Crystal record: Nd2Co12As3P4 (P-6)

The starting structure is that of Tm2Mn12P7 (P-6), with Tm replaced by Nd, Mn replaced by Co, and the P on one of its sites replaced by As.

VASP relaxed the atoms and the lattice in PBE, with PBE PAW potentials (P, Co, As, Nd_3), a 520 eV cutoff, Gaussian smearing of 0.1 eV and 3×3×7 k-points along the computed cell's own vectors. The spins are collinear and spin–orbit coupling is left out, so no moment has an orbital part. An atom's moment is the part within a sphere round it, so the atoms' moments needn't add up to the cell's. In a test, such moments on V to Ni lay typically 0.2 to 0.4 μB from measured ordered moments.

Computing times, on virtual CPUs of a shared Intel Xeon server
Method | k-points | Work | Runs | Total CPU time
PBE (VASP) | 3×3×7 | 1 cell of 21 atoms, relaxed | 4 | 2.1 h
A total includes any relaxation, mostly from another method's geometry, and further runs for band edges, spin states, other properties or references, whose cells and meshes can differ.

The 4f electrons of Nd are frozen in the core, as in Nd³⁺, so no computed moment includes theirs. By Hund's rules the free ion has 3.27 μB, from spin and orbit together, and a crystal's field can lower that. The PBE formation energy is against the pure elements, each relaxed by the same method, and has no fitted corrections. In a test on known compounds, such values lay typically 0.05 eV per atom from measured enthalpies, and over 0.18 in one case of ten. It doesn't show whether the crystal is stable against other compounds.

The crystal is hexagonal (P-6). Its 21-atom cell in POSCAR format:
Nd2Co12As3P4
1.0
9.1872 0 0
-4.5936 7.9564 0
0 0 3.7439
P Co As Nd
4 12 3 2
Direct
0.5576 0.6325 0
0.3675 0.9251 0
0.0749 0.4424 0
0.6667 0.3333 0
0.2993 0.3987 0
0.6013 0.9005 0
0.0995 0.7007 0
0.778 0.6002 0
0.3998 0.1777 0
0.8223 0.222 0
0.7046 0.7537 0.5
0.2463 0.9509 0.5
0.0491 0.2954 0.5
0.5543 0.427 0.5
0.573 0.1273 0.5
0.8727 0.4457 0.5
0.9578 0.7317 0.5
0.2683 0.2261 0.5
0.7739 0.0422 0.5
0 0 0
0.3333 0.6667 0.5

Spin moments in μB, without the 4f electrons of Nd, in the same order of atoms:
PBE: 0.01 0.01 0.01 −0.02 0.57 0.57 0.57 0.36 0.36 0.36 0.36 0.36 0.36 1.13 1.13 1.13 0.00 0.00 0.00 0.02 0.00

Net spin moment of the 21-atom cell, without the 4f electrons of Nd: PBE gives 7.06 μB
Formation energy: PBE gives −0.608 eV/atom
Volume: PBE gives 13.03 Å³ per atom

In PBE the state given has parallel spins, and no gap or one of under 0.1 eV. Its spins started with sizes of 2.5 μB on Co. The crystal was first relaxed from a start with parallel spins, and two other patterns of signs were then tried at that geometry. Both ended with much the same moments as the first. An order that wasn't tried may lie lower. The relaxation kept the symmetry of the atoms and their starting spins. Any distortions of under 0.02 Å were then averaged out.